Relaxed structures: Sn5Si6

In Sn5Si6 at 6 GPa, every Sn atom was replaced by Ge or Pb. Each began in the structure of Sn5Si6, and the atoms and the lattice relaxed at 6 GPa within its symmetry.

Ge5Si6 (C2/c), at 6 GPa, relaxed in PBEsol (VASP):
{"group": "C2/c", "cell": {"a": 8.767, "b": 7.333, "c": 11.318, "beta": 94.28}, "sites": [["Ge", "4e", 0, 0.3063, 0.25], ["Ge", "8f", 0.1252, 0.297, 0.5475], ["Ge", "8f", 0.2374, 0.1087, 0.9022], ["Si", "4a", 0, 0, 0], ["Si", "4e", 0, 0.2248, 0.75], ["Si", "8f", 0.1104, 0.4581, 0.8864], ["Si", "8f", 0.1477, 0.0404, 0.1925]]}

Pb5Si6 (C2/c), at 6 GPa, relaxed in PBEsol (VASP):
{"group": "C2/c", "cell": {"a": 8.995, "b": 8.752, "c": 12.062, "beta": 97.68}, "sites": [["Pb", "4e", 0, 0.21, 0.25], ["Pb", "8f", 0.0947, 0.308, 0.5183], ["Pb", "8f", 0.2491, 0.3775, 0.0929], ["Si", "4a", 0, 0, 0], ["Si", "4e", 0, 0.221, 0.75], ["Si", "8f", 0.0865, 0.4666, 0.8358], ["Si", "8f", 0.1605, 0.0343, 0.6745]]}
